Relaxed structures: ScB2

The outermost plane of Sc on both faces of a (11-20) film of ScB2 was replaced by Mg, Y or Zr. The film has 15 atoms in its cell. They relaxed, at the in-plane lattice that an earlier step gave it.

A (11-20) film of ScB2, about 8 Å thick, relaxed in PBEsol (VASP):
15
Lattice="3.4875 0 0 0 5.4193 0 0 0 19.2508" pbc="T T F"
Sc 0 2.71 6.423
B 1.744 0.812 6.655
B 1.744 4.607 6.655
B 1.744 1.83 8.041
B 1.744 3.589 8.041
Sc 0 0 8.105
B 1.744 0.907 9.625
Sc 0 2.71 9.625
B 1.744 4.512 9.625
Sc 0 0 11.146
B 1.744 1.83 11.21
B 1.744 3.589 11.21
B 1.744 0.812 12.596
B 1.744 4.607 12.596
Sc 0 2.71 12.827

A (11-20) film of ScB2, about 8 Å thick, with Mg for the outermost Sc, relaxed in PBEsol (VASP):
15
Lattice="3.4875 0 0 0 5.4193 0 0 0 19.4039" pbc="T T F"
Mg 0 2.71 6.552
B 1.744 0.801 6.758
B 1.744 4.618 6.758
Sc 0 0 8.148
B 1.744 1.819 8.132
B 1.744 3.6 8.132
B 1.744 0.897 9.702
Sc 0 2.71 9.702
B 1.744 4.522 9.702
Sc 0 0 11.256
B 1.744 1.819 11.272
B 1.744 3.6 11.272
B 1.744 0.801 12.646
B 1.744 4.618 12.646
Mg 0 2.71 12.852

A (11-20) film of ScB2, about 8 Å thick, with Y for the outermost Sc, relaxed in PBEsol (VASP):
15
Lattice="3.4875 0 0 0 5.4193 0 0 0 19.4039" pbc="T T F"
Y 0 2.71 6.256
B 1.744 0.808 6.736
B 1.744 4.612 6.736
B 1.744 1.83 8.121
B 1.744 3.59 8.121
Sc 0 0 8.194
B 1.744 0.912 9.702
Sc 0 2.71 9.702
B 1.744 4.507 9.702
Sc 0 0 11.21
B 1.744 1.83 11.283
B 1.744 3.59 11.283
B 1.744 0.808 12.668
B 1.744 4.612 12.668
Y 0 2.71 13.148

A (11-20) film of ScB2, about 8 Å thick, with Zr for the outermost Sc, relaxed in PBEsol (VASP):
15
Lattice="3.4875 0 0 0 5.4193 0 0 0 19.4039" pbc="T T F"
Zr 0 2.71 6.5
B 1.744 0.838 6.69
B 1.744 4.581 6.69
B 1.744 1.828 8.124
B 1.744 3.592 8.124
Sc 0 0 8.16
B 1.744 0.902 9.702
Sc 0 2.71 9.702
B 1.744 4.518 9.702
Sc 0 0 11.244
B 1.744 1.828 11.279
B 1.744 3.592 11.279
B 1.744 0.838 12.714
B 1.744 4.581 12.714
Zr 0 2.71 12.904
